Relaxed structures: ErSF

Films of ErSF with (100) faces were cut to different thicknesses. Each has the bulk's composition, and bare surfaces. The in-plane lattice was held at the bulk's, and all atoms relaxed.

ErSF (P4/nmm), spin-polarized, not the ground state, relaxed in PBEsol (our DFT code):
{"group": "P4/nmm", "origin": 2, "cell": {"a": 3.721, "c": 6.749}, "sites": [["Er", "2c", 0.25, 0.25, 0.7746], ["F", "2a", 0.25, 0.75, 0], ["S", "2c", 0.25, 0.25, 0.3603]]}

ErSF (P4/nmm), spin-polarized, not the ground state, relaxed in r2SCAN (VASP):
{"group": "P4/nmm", "origin": 2, "cell": {"a": 3.75, "c": 6.807}, "sites": [["Er", "2c", 0.25, 0.25, 0.7741], ["F", "2a", 0.25, 0.75, 0], ["S", "2c", 0.25, 0.25, 0.3553]]}

The (100) surface of ErSF (P4/nmm), 3.7 Å film, spin-polarized, not the ground state, relaxed in PBEsol (our DFT code):
6
Lattice="3.7207 0 0 0 6.7488 0 0 0 14.8603" pbc="T T F"
S 0 2.899 5.973
F 1.86 6.18 6.692
Er 1.86 1.7 7.388
Er 0 5.049 7.473
F 0 0.569 8.168
S 1.86 3.85 8.887

The (100) surface of ErSF (P4/nmm), 3.7 Å film, spin-polarized, not the ground state, relaxed in r2SCAN (VASP):
6
Lattice="3.7474 0 0 0 6.8121 0 0 0 14.8603" pbc="T T F"
S 0 2.922 5.95
F 1.874 6.239 6.726
Er 1.874 1.748 7.369
Er 0 5.064 7.491
F 0 0.573 8.134
S 1.874 3.89 8.91
